GaB5N6 (P-62m)

This crystal was derived from AlB5N6 (P-62m; itself made from BN by substitution) by replacing Al by Ga.

r2SCAN+D3(BJ): meta-GGA DFT (VASP), gave the structure
PBE0: hybrid DFT (VASP), at the r2SCAN+D3(BJ) geometry
rev-vdW-DF2: plane-wave DFT (VASP), relaxed for itself

Computing times, on virtual CPUs of a shared Intel Xeon server
Method | k-points | One run
r2SCAN+D3(BJ) (VASP) | 7×7×4 | 2.4 min on 1 CPU
rev-vdW-DF2 (VASP) | 7×7×4 | 94 s on 1 CPU
revTPSS (VASP) | 7×7×4 | 3 min on 1 CPU
PBE0 (VASP) | 4×4×3 | 3 min on 4 CPUs
One run is the wall time to compute the 12-atom cell from scratch, at fixed geometry with those k-points, plus any analysis of its bands, orbitals and charges, which differs between methods.

A machine-learned potential finds that this structure, once disturbed, distorts and gains at least 9 meV per atom.

Method | Band gap (eV) | Formation energy (eV/atom) | Volume per atom (Å³) | Harmonic-mean hole mass (m_e)
r2SCAN+D3(BJ) | 4.44 | −1.092 | 9.56 | 0.95
PBE0 | 5.91 | n/a | n/a | n/a
rev-vdW-DF2 | 3.82 | −1.025 | 9.64 | 0.92

In r2SCAN+D3(BJ) the gap is nearly direct; the valence edge is mainly N p; the conduction edge is mainly B p. The tight-binding model GFN1-xTB disagrees on the volume per atom, giving 10.62 Å³.

At 0 K, the machine-learned potential PET-OMAD-S+D3(BJ) finds it unstable, with imaginary vibration at the zone centre (down to 102i cm⁻¹).

{"space_group": "P-62m (No. 189)", "abc_angstrom": [4.532, 4.532, 6.451], "angles": [90, 90, 120], "sites": [["B", "2c", 0.3333, 0.6667, 0], ["B", "3g", 0, 0.6663, 0.5], ["N", "3f", 0, 0.6124, 0], ["N", "3g", 0, 0.3327, 0.5], ["Ga", "1a", 0, 0, 0]]}

Ga has 3 N at 1.76 Å; B has 3 N at 1.40 to 1.51 Å.